Relaxed structures: Sc3SeS2

In Sc3SeS2, every S atom was replaced by O, P or Te. Each began in the structure of Sc3SeS2, and the atoms and the lattice relaxed within its symmetry.

Sc3SeS2 (Immm), relaxed in AM05 (VASP):
{"group": "Immm", "cell": {"a": 3.698, "b": 5.233, "c": 11.148}, "sites": [["S", "4j", 0, 0.5, 0.3372], ["Sc", "2a", 0, 0, 0], ["Sc", "4i", 0, 0, 0.3195], ["Se", "2d", 0, 0.5, 0]]}

Sc3SeS2 (Immm), relaxed in rMS-RPBEl (VASP):
{"group": "Immm", "cell": {"a": 3.768, "b": 5.327, "c": 11.343}, "sites": [["S", "4j", 0, 0.5, 0.3373], ["Sc", "2a", 0, 0, 0], ["Sc", "4i", 0, 0, 0.3191], ["Se", "2d", 0, 0.5, 0]]}

Sc3SeS2 (Immm), relaxed in HSE06 (our DFT code):
{"group": "Immm", "cell": {"a": 3.738, "b": 5.268, "c": 11.172}, "sites": [["S", "4j", 0, 0.5, 0.3374], ["Sc", "2a", 0, 0, 0], ["Sc", "4i", 0, 0, 0.3174], ["Se", "2d", 0, 0.5, 0]]}

Sc3SeS2 (Immm), relaxed in HISS+SOC (our DFT code):
{"group": "Immm", "cell": {"a": 3.733, "b": 5.26, "c": 11.161}, "sites": [["S", "4j", 0, 0.5, 0.3374], ["Sc", "2a", 0, 0, 0], ["Sc", "4i", 0, 0, 0.3172], ["Se", "2d", 0, 0.5, 0]]}

Sc3SeS2 (Immm), relaxed in LDA (CP2K):
{"group": "Immm", "cell": {"a": 3.655, "b": 5.173, "c": 11.019}, "sites": [["S", "4j", 0, 0.5, 0.337], ["Sc", "2a", 0, 0, 0], ["Sc", "4i", 0, 0, 0.32], ["Se", "2d", 0, 0.5, 0]]}

Sc3SeO2 (Immm), unstable to distortion according to a learned potential, relaxed in PBEsol (our DFT code):
{"group": "Immm", "cell": {"a": 3.284, "b": 5.056, "c": 10.069}, "sites": [["O", "4j", 0, 0.5, 0.3398], ["Sc", "2a", 0, 0, 0], ["Sc", "4i", 0, 0, 0.2985], ["Se", "2d", 0, 0.5, 0]]}

Sc3SeO2 (Immm), unstable to distortion according to a learned potential, relaxed in HSE06 (our DFT code):
{"group": "Immm", "cell": {"a": 3.32, "b": 5.059, "c": 10.113}, "sites": [["O", "4j", 0, 0.5, 0.3377], ["Sc", "2a", 0, 0, 0], ["Sc", "4i", 0, 0, 0.2994], ["Se", "2d", 0, 0.5, 0]]}

Sc3SeO2 (Immm), unstable to distortion according to a learned potential, relaxed in HISS+SOC (our DFT code):
{"group": "Immm", "cell": {"a": 3.324, "b": 5.026, "c": 10.084}, "sites": [["O", "4j", 0, 0.5, 0.3367], ["Sc", "2a", 0, 0, 0], ["Sc", "4i", 0, 0, 0.3003], ["Se", "2d", 0, 0.5, 0]]}

Sc3SeP2 (Immm), relaxed in HISS+SOC (our DFT code):
{"group": "Immm", "cell": {"a": 3.767, "b": 5.337, "c": 11.367}, "sites": [["P", "4j", 0, 0.5, 0.3362], ["Sc", "2a", 0, 0, 0], ["Sc", "4i", 0, 0, 0.3211], ["Se", "2d", 0, 0.5, 0]]}

Sc3SeTe2 (Immm), relaxed in PBEsol (our DFT code):
{"group": "Immm", "cell": {"a": 3.982, "b": 5.62, "c": 12.273}, "sites": [["Sc", "2a", 0, 0, 0], ["Sc", "4i", 0, 0, 0.3615], ["Se", "2d", 0, 0.5, 0], ["Te", "4j", 0, 0.5, 0.3243]]}

Sc3SeTe2 (Immm), relaxed in AM05 (VASP):
{"group": "Immm", "cell": {"a": 3.987, "b": 5.623, "c": 12.3}, "sites": [["Sc", "2a", 0, 0, 0], ["Sc", "4i", 0, 0, 0.362], ["Se", "2d", 0, 0.5, 0], ["Te", "4j", 0, 0.5, 0.3242]]}

Sc3SeTe2 (Immm), relaxed in rMS-RPBEl (VASP):
{"group": "Immm", "cell": {"a": 4.075, "b": 5.72, "c": 12.458}, "sites": [["Sc", "2a", 0, 0, 0], ["Sc", "4i", 0, 0, 0.3622], ["Se", "2d", 0, 0.5, 0], ["Te", "4j", 0, 0.5, 0.3246]]}

Sc3SeTe2 (Immm), relaxed in HSE06 (our DFT code):
{"group": "Immm", "cell": {"a": 4.044, "b": 5.651, "c": 12.371}, "sites": [["Sc", "2a", 0, 0, 0], ["Sc", "4i", 0, 0, 0.3644], ["Se", "2d", 0, 0.5, 0], ["Te", "4j", 0, 0.5, 0.3247]]}

Sc3SeTe2 (Immm), relaxed in HISS+SOC (our DFT code):
{"group": "Immm", "cell": {"a": 4.05, "b": 5.646, "c": 12.365}, "sites": [["Sc", "2a", 0, 0, 0], ["Sc", "4i", 0, 0, 0.3654], ["Se", "2d", 0, 0.5, 0], ["Te", "4j", 0, 0.5, 0.3253]]}

Sc3SeTe2 (Immm), relaxed in LDA (CP2K):
{"group": "Immm", "cell": {"a": 3.953, "b": 5.575, "c": 12.15}, "sites": [["Sc", "2a", 0, 0, 0], ["Sc", "4i", 0, 0, 0.3613], ["Se", "2d", 0, 0.5, 0], ["Te", "4j", 0, 0.5, 0.3248]]}
